Relaxed structures: TiMo5IrAg

One point defect at a time was put into TiMo5IrAg: Mo vacancy (site 1 of 3); Ag vacancy. The perfect cell has 32 atoms. Its lattice was held, and the atoms relaxed.

TiMo5IrAg (Pmm2), relaxed in r2SCAN:
{"group": "Pmm2", "cell": {"a": 5.002, "b": 5.016, "c": 4.978}, "sites": [["Ag", "1a", 0, 0, 0.9858], ["Ir", "1d", 0.5, 0.5, 0.5183], ["Mo", "1b", 0, 0.5, 0.2579], ["Mo", "2e", 0.2558, 0, 0.4881], ["Mo", "2h", 0.5, 0.2585, 0.0074], ["Ti", "1b", 0, 0.5, 0.7469]]}

A neutral Mo vacancy (site 1 of 3) in TiMo5IrAg (Pmm2), 32-atom cell, relaxed in r2SCAN:
{"group": "Imm2", "cell": {"a": 10.004, "b": 10.031, "c": 9.957}, "sites": [["Ag", "4d", 0, 0.2528, 0.9918], ["Ag", "4d", 0, 0.2574, 0.5006], ["Ir", "4c", 0.2458, 0.5, 0.7517], ["Ir", "4c", 0.2497, 0, 0.7571], ["Mo", "2a", 0, 0, 0.1271], ["Mo", "2a", 0, 0, 0.6279], ["Mo", "2b", 0, 0.5, 0.1258], ["Mo", "8e", 0.1254, 0.2521, 0.2475], ["Mo", "8e", 0.1295, 0.246, 0.7456], ["Mo", "8e", 0.2466, 0.1214, 0.0087], ["Mo", "8e", 0.2492, 0.1203, 0.5009], ["Ti", "2a", 0, 0, 0.3731], ["Ti", "2a", 0, 0, 0.8731], ["Ti", "2b", 0, 0.5, 0.3773], ["Ti", "2b", 0, 0.5, 0.853]]}

A neutral Mo vacancy (site 1 of 3) in TiMo5IrAg (Pmm2), 32-atom cell, relaxed in PBEsol:
{"group": "Imm2", "cell": {"a": 9.942, "b": 9.967, "c": 9.887}, "sites": [["Ag", "4d", 0, 0.2528, 0.9922], ["Ag", "4d", 0, 0.2569, 0.5007], ["Ir", "4c", 0.2466, 0.5, 0.7509], ["Ir", "4c", 0.2498, 0, 0.7571], ["Mo", "2a", 0, 0, 0.1279], ["Mo", "2a", 0, 0, 0.6285], ["Mo", "2b", 0, 0.5, 0.1265], ["Mo", "8e", 0.1251, 0.252, 0.2475], ["Mo", "8e", 0.1287, 0.2465, 0.7457], ["Mo", "8e", 0.2468, 0.1224, 0.0075], ["Mo", "8e", 0.2494, 0.1212, 0.5009], ["Ti", "2a", 0, 0, 0.3736], ["Ti", "2a", 0, 0, 0.874], ["Ti", "2b", 0, 0.5, 0.3793], ["Ti", "2b", 0, 0.5, 0.8529]]}

A neutral Ag vacancy in TiMo5IrAg (Pmm2), 32-atom cell, relaxed in r2SCAN:
{"group": "Imm2", "cell": {"a": 10.004, "b": 10.031, "c": 9.957}, "sites": [["Ag", "2a", 0, 0, 0.4947], ["Ag", "2b", 0, 0.5, 0.4899], ["Ag", "2b", 0, 0.5, 0.9906], ["Ir", "8e", 0.2488, 0.2484, 0.259], ["Mo", "4c", 0.123, 0, 0.7576], ["Mo", "4c", 0.1246, 0, 0.2305], ["Mo", "4c", 0.1265, 0.5, 0.745], ["Mo", "4c", 0.1296, 0.5, 0.2403], ["Mo", "4d", 0, 0.2471, 0.1294], ["Mo", "4d", 0, 0.2546, 0.6301], ["Mo", "8e", 0.2427, 0.1254, 0.0023], ["Mo", "8e", 0.2497, 0.1292, 0.5042], ["Ti", "4d", 0, 0.2343, 0.8781], ["Ti", "4d", 0, 0.2493, 0.3736]]}

A neutral Ag vacancy in TiMo5IrAg (Pmm2), 32-atom cell, relaxed in PBEsol:
{"group": "Imm2", "cell": {"a": 9.942, "b": 9.967, "c": 9.887}, "sites": [["Ag", "2a", 0, 0, 0.4948], ["Ag", "2b", 0, 0.5, 0.4909], ["Ag", "2b", 0, 0.5, 0.9913], ["Ir", "8e", 0.249, 0.2486, 0.258], ["Mo", "4c", 0.1231, 0, 0.7565], ["Mo", "4c", 0.1241, 0, 0.2321], ["Mo", "4c", 0.1265, 0.5, 0.7451], ["Mo", "4c", 0.1291, 0.5, 0.2414], ["Mo", "4d", 0, 0.247, 0.1292], ["Mo", "4d", 0, 0.254, 0.63], ["Mo", "8e", 0.2432, 0.125, 0.0022], ["Mo", "8e", 0.2497, 0.1286, 0.504], ["Ti", "4d", 0, 0.2352, 0.8779], ["Ti", "4d", 0, 0.2495, 0.374]]}
